Relaxed structures: Lu

Superlattices of Lu and Y were built with (0001) interfaces. Each has n planes of Lu and then n of Y, and n was varied. Each stands free: its atoms and lattice relaxed, so the two kinds of layer share one in-plane lattice. The two pure crystals are given unstrained, in the same structure.

Lu (P63/mmc), relaxed in r2SCAN+SOC:
{"group": "P6_3/mmc", "cell": {"a": 3.496, "c": 5.442}, "sites": [["Lu", "2c", "1/3", "2/3", 0.25]]}

YLu (P-6m2), 1 + 1 superlattice, relaxed in r2SCAN+SOC:
{"group": "P-6m2", "cell": {"a": 3.593, "c": 5.58}, "sites": [["Lu", "1d", "1/3", "2/3", 0.5], ["Y", "1a", 0, 0, 0]]}

YLu (P-6m2), 1 + 1 superlattice, relaxed in HSE06:
{"group": "P-6m2", "cell": {"a": 3.632, "c": 5.623}, "sites": [["Lu", "1d", "1/3", "2/3", 0.5], ["Y", "1a", 0, 0, 0]]}

YLu (P-3m1), 2 + 2 superlattice, relaxed in r2SCAN:
{"group": "P-3m1", "cell": {"a": 3.59, "c": 11.17}, "sites": [["Lu", "2d", "1/3", "2/3", 0.3802], ["Y", "2d", "1/3", "2/3", 0.8695]]}

YLu (P-3m1), 2 + 2 superlattice, relaxed in r2SCAN+SOC:
{"group": "P-3m1", "cell": {"a": 3.585, "c": 11.164}, "sites": [["Lu", "2d", "1/3", "2/3", 0.3804], ["Y", "2d", "1/3", "2/3", 0.8691]]}

YLu (P-3m1), 2 + 2 superlattice, relaxed in HSE06:
{"group": "P-3m1", "cell": {"a": 3.629, "c": 11.248}, "sites": [["Lu", "2d", "1/3", "2/3", 0.3785], ["Y", "2d", "1/3", "2/3", 0.8711]]}

YLu (P-6m2), 3 + 3 superlattice, relaxed in r2SCAN:
{"group": "P-6m2", "cell": {"a": 3.59, "c": 16.756}, "sites": [["Lu", "1b", 0, 0, 0.5], ["Lu", "2h", "1/3", "2/3", 0.3396], ["Y", "1c", "1/3", "2/3", 0], ["Y", "2g", 0, 0, 0.1732]]}

YLu (P-6m2), 3 + 3 superlattice, relaxed in r2SCAN+SOC:
{"group": "P-6m2", "cell": {"a": 3.585, "c": 16.745}, "sites": [["Lu", "1b", 0, 0, 0.5], ["Lu", "2h", "1/3", "2/3", 0.3399], ["Y", "1c", "1/3", "2/3", 0], ["Y", "2g", 0, 0, 0.1736]]}

YLu (P-6m2), 3 + 3 superlattice, relaxed in HSE06:
{"group": "P-6m2", "cell": {"a": 3.63, "c": 16.871}, "sites": [["Lu", "1b", 0, 0, 0.5], ["Lu", "2h", "1/3", "2/3", 0.3375], ["Y", "1c", "1/3", "2/3", 0], ["Y", "2g", 0, 0, 0.171]]}

YLu (P-3m1), 4 + 4 superlattice, relaxed in r2SCAN+SOC:
{"group": "P-3m1", "cell": {"a": 3.586, "c": 22.338}, "sites": [["Lu", "2d", "1/3", "2/3", 0.3196], ["Lu", "2d", "1/3", "2/3", 0.5602], ["Y", "2d", "1/3", "2/3", 0.0647], ["Y", "2d", "1/3", "2/3", 0.8052]]}

YLu (P-3m1), 4 + 4 superlattice, relaxed in HSE06:
{"group": "P-3m1", "cell": {"a": 3.631, "c": 22.513}, "sites": [["Lu", "2d", "1/3", "2/3", 0.3167], ["Lu", "2d", "1/3", "2/3", 0.5612], ["Y", "2d", "1/3", "2/3", 0.0637], ["Y", "2d", "1/3", "2/3", 0.8082]]}

Y (P63/mmc), relaxed in r2SCAN+SOC:
{"group": "P6_3/mmc", "cell": {"a": 3.685, "c": 5.7}, "sites": [["Y", "2c", "1/3", "2/3", 0.25]]}
